Relaxed structures: La3YLu2O9

A uniaxial stress strained La3YLu2O9 along [0001]. Positive strain is tensile. Indices refer to the conventional cell of the ordered crystal (P3m1). The atoms and the rest of the lattice relaxed, so that the only stress is the imposed one.

La3YLu2O9 (P3m1), relaxed in PBEsol (VASP):
{"group": "P3m1", "cell": {"a": 3.76, "c": 17.606}, "sites": [["La", "1b", "1/3", "2/3", 0.3995], ["La", "1b", "1/3", "2/3", 0.759], ["La", "1c", "2/3", "1/3", 0.5822], ["Lu", "1c", "2/3", "1/3", 0.2362], ["Lu", "1c", "2/3", "1/3", 0.9268], ["O", "1a", 0, 0, 0.0066], ["O", "1a", 0, 0, 0.3179], ["O", "1a", 0, 0, 0.6756], ["O", "1b", "1/3", "2/3", 0.2101], ["O", "1b", "1/3", "2/3", 0.5444], ["O", "1b", "1/3", "2/3", 0.9011], ["O", "1c", "2/3", "1/3", 0.1139], ["O", "1c", "2/3", "1/3", 0.444], ["O", "1c", "2/3", "1/3", 0.803], ["Y", "1b", "1/3", "2/3", 0.0798]]}

La3YLu2O9 (P3m1), +0.5% uniaxial strain along [0001], relaxed in HSE06 (VASP):
{"group": "P3m1", "cell": {"a": 3.769, "c": 17.955}, "sites": [["La", "1b", "1/3", "2/3", 0.4007], ["La", "1b", "1/3", "2/3", 0.7595], ["La", "1c", "2/3", "1/3", 0.5823], ["Lu", "1c", "2/3", "1/3", 0.2358], ["Lu", "1c", "2/3", "1/3", 0.9263], ["O", "1a", 0, 0, 0.0067], ["O", "1a", 0, 0, 0.3179], ["O", "1a", 0, 0, 0.6753], ["O", "1b", "1/3", "2/3", 0.209], ["O", "1b", "1/3", "2/3", 0.545], ["O", "1b", "1/3", "2/3", 0.9], ["O", "1c", "2/3", "1/3", 0.1142], ["O", "1c", "2/3", "1/3", 0.444], ["O", "1c", "2/3", "1/3", 0.8028], ["Y", "1b", "1/3", "2/3", 0.0807]]}

La3YLu2O9 (P3m1), +0.5% uniaxial strain along [0001], relaxed in PBEsol (VASP):
{"group": "P3m1", "cell": {"a": 3.755, "c": 17.694}, "sites": [["La", "1b", "1/3", "2/3", 0.3997], ["La", "1b", "1/3", "2/3", 0.7589], ["La", "1c", "2/3", "1/3", 0.5821], ["Lu", "1c", "2/3", "1/3", 0.2361], ["Lu", "1c", "2/3", "1/3", 0.9265], ["O", "1a", 0, 0, 0.0066], ["O", "1a", 0, 0, 0.318], ["O", "1a", 0, 0, 0.6755], ["O", "1b", "1/3", "2/3", 0.21], ["O", "1b", "1/3", "2/3", 0.5443], ["O", "1b", "1/3", "2/3", 0.9008], ["O", "1c", "2/3", "1/3", 0.1142], ["O", "1c", "2/3", "1/3", 0.4442], ["O", "1c", "2/3", "1/3", 0.803], ["Y", "1b", "1/3", "2/3", 0.08]]}

La3YLu2O9 (P3m1), +0.5% uniaxial strain along [0001], relaxed in r2SCAN (VASP):
{"group": "P3m1", "cell": {"a": 3.775, "c": 17.906}, "sites": [["La", "1b", "1/3", "2/3", 0.3995], ["La", "1b", "1/3", "2/3", 0.7596], ["La", "1c", "2/3", "1/3", 0.5823], ["Lu", "1c", "2/3", "1/3", 0.2357], ["Lu", "1c", "2/3", "1/3", 0.9267], ["O", "1a", 0, 0, 0.0065], ["O", "1a", 0, 0, 0.3171], ["O", "1a", 0, 0, 0.6757], ["O", "1b", "1/3", "2/3", 0.2095], ["O", "1b", "1/3", "2/3", 0.5447], ["O", "1b", "1/3", "2/3", 0.901], ["O", "1c", "2/3", "1/3", 0.1142], ["O", "1c", "2/3", "1/3", 0.4437], ["O", "1c", "2/3", "1/3", 0.8036], ["Y", "1b", "1/3", "2/3", 0.0802]]}

La3YLu2O9 (P3m1), +1% uniaxial strain along [0001], relaxed in HSE06 (VASP):
{"group": "P3m1", "cell": {"a": 3.764, "c": 18.045}, "sites": [["La", "1b", "1/3", "2/3", 0.4007], ["La", "1b", "1/3", "2/3", 0.7595], ["La", "1c", "2/3", "1/3", 0.5822], ["Lu", "1c", "2/3", "1/3", 0.2357], ["Lu", "1c", "2/3", "1/3", 0.9261], ["O", "1a", 0, 0, 0.0067], ["O", "1a", 0, 0, 0.3179], ["O", "1a", 0, 0, 0.6753], ["O", "1b", "1/3", "2/3", 0.2089], ["O", "1b", "1/3", "2/3", 0.545], ["O", "1b", "1/3", "2/3", 0.8998], ["O", "1c", "2/3", "1/3", 0.1144], ["O", "1c", "2/3", "1/3", 0.4441], ["O", "1c", "2/3", "1/3", 0.8028], ["Y", "1b", "1/3", "2/3", 0.0808]]}

La3YLu2O9 (P3m1), +1% uniaxial strain along [0001], relaxed in PBEsol (VASP):
{"group": "P3m1", "cell": {"a": 3.75, "c": 17.782}, "sites": [["La", "1b", "1/3", "2/3", 0.3998], ["La", "1b", "1/3", "2/3", 0.7589], ["La", "1c", "2/3", "1/3", 0.5821], ["Lu", "1c", "2/3", "1/3", 0.236], ["Lu", "1c", "2/3", "1/3", 0.9263], ["O", "1a", 0, 0, 0.0067], ["O", "1a", 0, 0, 0.318], ["O", "1a", 0, 0, 0.6755], ["O", "1b", "1/3", "2/3", 0.2098], ["O", "1b", "1/3", "2/3", 0.5443], ["O", "1b", "1/3", "2/3", 0.9005], ["O", "1c", "2/3", "1/3", 0.1144], ["O", "1c", "2/3", "1/3", 0.4443], ["O", "1c", "2/3", "1/3", 0.8031], ["Y", "1b", "1/3", "2/3", 0.0801]]}

La3YLu2O9 (P3m1), +1% uniaxial strain along [0001], relaxed in r2SCAN (VASP):
{"group": "P3m1", "cell": {"a": 3.77, "c": 17.995}, "sites": [["La", "1b", "1/3", "2/3", 0.3996], ["La", "1b", "1/3", "2/3", 0.7595], ["La", "1c", "2/3", "1/3", 0.5822], ["Lu", "1c", "2/3", "1/3", 0.2357], ["Lu", "1c", "2/3", "1/3", 0.9265], ["O", "1a", 0, 0, 0.0066], ["O", "1a", 0, 0, 0.3172], ["O", "1a", 0, 0, 0.6756], ["O", "1b", "1/3", "2/3", 0.2094], ["O", "1b", "1/3", "2/3", 0.5446], ["O", "1b", "1/3", "2/3", 0.9007], ["O", "1c", "2/3", "1/3", 0.1146], ["O", "1c", "2/3", "1/3", 0.4438], ["O", "1c", "2/3", "1/3", 0.8036], ["Y", "1b", "1/3", "2/3", 0.0804]]}

La3YLu2O9 (P3m1), +1.5% uniaxial strain along [0001], relaxed in HSE06 (VASP):
{"group": "P3m1", "cell": {"a": 3.76, "c": 18.134}, "sites": [["La", "1b", "1/3", "2/3", 0.4008], ["La", "1b", "1/3", "2/3", 0.7595], ["La", "1c", "2/3", "1/3", 0.5822], ["Lu", "1c", "2/3", "1/3", 0.2356], ["Lu", "1c", "2/3", "1/3", 0.9259], ["O", "1a", 0, 0, 0.0067], ["O", "1a", 0, 0, 0.318], ["O", "1a", 0, 0, 0.6754], ["O", "1b", "1/3", "2/3", 0.2087], ["O", "1b", "1/3", "2/3", 0.545], ["O", "1b", "1/3", "2/3", 0.8995], ["O", "1c", "2/3", "1/3", 0.1147], ["O", "1c", "2/3", "1/3", 0.4442], ["O", "1c", "2/3", "1/3", 0.8029], ["Y", "1b", "1/3", "2/3", 0.0809]]}

La3YLu2O9 (P3m1), +1.5% uniaxial strain along [0001], relaxed in PBEsol (VASP):
{"group": "P3m1", "cell": {"a": 3.746, "c": 17.87}, "sites": [["La", "1b", "1/3", "2/3", 0.3998], ["La", "1b", "1/3", "2/3", 0.7589], ["La", "1c", "2/3", "1/3", 0.582], ["Lu", "1c", "2/3", "1/3", 0.236], ["Lu", "1c", "2/3", "1/3", 0.9261], ["O", "1a", 0, 0, 0.0067], ["O", "1a", 0, 0, 0.3181], ["O", "1a", 0, 0, 0.6756], ["O", "1b", "1/3", "2/3", 0.2097], ["O", "1b", "1/3", "2/3", 0.5442], ["O", "1b", "1/3", "2/3", 0.9002], ["O", "1c", "2/3", "1/3", 0.1147], ["O", "1c", "2/3", "1/3", 0.4445], ["O", "1c", "2/3", "1/3", 0.8032], ["Y", "1b", "1/3", "2/3", 0.0803]]}

La3YLu2O9 (P3m1), +1.5% uniaxial strain along [0001], relaxed in r2SCAN (VASP):
{"group": "P3m1", "cell": {"a": 3.765, "c": 18.085}, "sites": [["La", "1b", "1/3", "2/3", 0.3996], ["La", "1b", "1/3", "2/3", 0.7595], ["La", "1c", "2/3", "1/3", 0.5821], ["Lu", "1c", "2/3", "1/3", 0.2357], ["Lu", "1c", "2/3", "1/3", 0.9263], ["O", "1a", 0, 0, 0.0066], ["O", "1a", 0, 0, 0.3172], ["O", "1a", 0, 0, 0.6756], ["O", "1b", "1/3", "2/3", 0.2093], ["O", "1b", "1/3", "2/3", 0.5446], ["O", "1b", "1/3", "2/3", 0.9004], ["O", "1c", "2/3", "1/3", 0.1148], ["O", "1c", "2/3", "1/3", 0.4439], ["O", "1c", "2/3", "1/3", 0.8037], ["Y", "1b", "1/3", "2/3", 0.0805]]}

La3YLu2O9 (P3m1), +1.5% uniaxial strain along [0001], other dimensions held, relaxed in HSE06 (VASP):
{"group": "P3m1", "cell": {"a": 3.773, "c": 18.134}, "sites": [["La", "1b", "1/3", "2/3", 0.4008], ["La", "1b", "1/3", "2/3", 0.7596], ["La", "1c", "2/3", "1/3", 0.5821], ["Lu", "1c", "2/3", "1/3", 0.2354], ["Lu", "1c", "2/3", "1/3", 0.9258], ["O", "1a", 0, 0, 0.0068], ["O", "1a", 0, 0, 0.318], ["O", "1a", 0, 0, 0.6755], ["O", "1b", "1/3", "2/3", 0.2087], ["O", "1b", "1/3", "2/3", 0.5452], ["O", "1b", "1/3", "2/3", 0.8997], ["O", "1c", "2/3", "1/3", 0.1146], ["O", "1c", "2/3", "1/3", 0.444], ["O", "1c", "2/3", "1/3", 0.8029], ["Y", "1b", "1/3", "2/3", 0.081]]}

La3YLu2O9 (P3m1), +1.5% uniaxial strain along [0001], other dimensions held, relaxed in PBEsol (VASP):
{"group": "P3m1", "cell": {"a": 3.76, "c": 17.87}, "sites": [["La", "1b", "1/3", "2/3", 0.3999], ["La", "1b", "1/3", "2/3", 0.759], ["La", "1c", "2/3", "1/3", 0.5819], ["Lu", "1c", "2/3", "1/3", 0.2358], ["Lu", "1c", "2/3", "1/3", 0.9259], ["O", "1a", 0, 0, 0.0068], ["O", "1a", 0, 0, 0.3182], ["O", "1a", 0, 0, 0.6757], ["O", "1b", "1/3", "2/3", 0.2097], ["O", "1b", "1/3", "2/3", 0.5445], ["O", "1b", "1/3", "2/3", 0.9003], ["O", "1c", "2/3", "1/3", 0.1146], ["O", "1c", "2/3", "1/3", 0.4443], ["O", "1c", "2/3", "1/3", 0.8031], ["Y", "1b", "1/3", "2/3", 0.0803]]}

La3YLu2O9 (P3m1), +1.5% uniaxial strain along [0001], other dimensions held, relaxed in r2SCAN (VASP):
{"group": "P3m1", "cell": {"a": 3.779, "c": 18.085}, "sites": [["La", "1b", "1/3", "2/3", 0.3996], ["La", "1b", "1/3", "2/3", 0.7596], ["La", "1c", "2/3", "1/3", 0.582], ["Lu", "1c", "2/3", "1/3", 0.2355], ["Lu", "1c", "2/3", "1/3", 0.9263], ["O", "1a", 0, 0, 0.0067], ["O", "1a", 0, 0, 0.3173], ["O", "1a", 0, 0, 0.6758], ["O", "1b", "1/3", "2/3", 0.2093], ["O", "1b", "1/3", "2/3", 0.5448], ["O", "1b", "1/3", "2/3", 0.9006], ["O", "1c", "2/3", "1/3", 0.1147], ["O", "1c", "2/3", "1/3", 0.4437], ["O", "1c", "2/3", "1/3", 0.8037], ["Y", "1b", "1/3", "2/3", 0.0805]]}
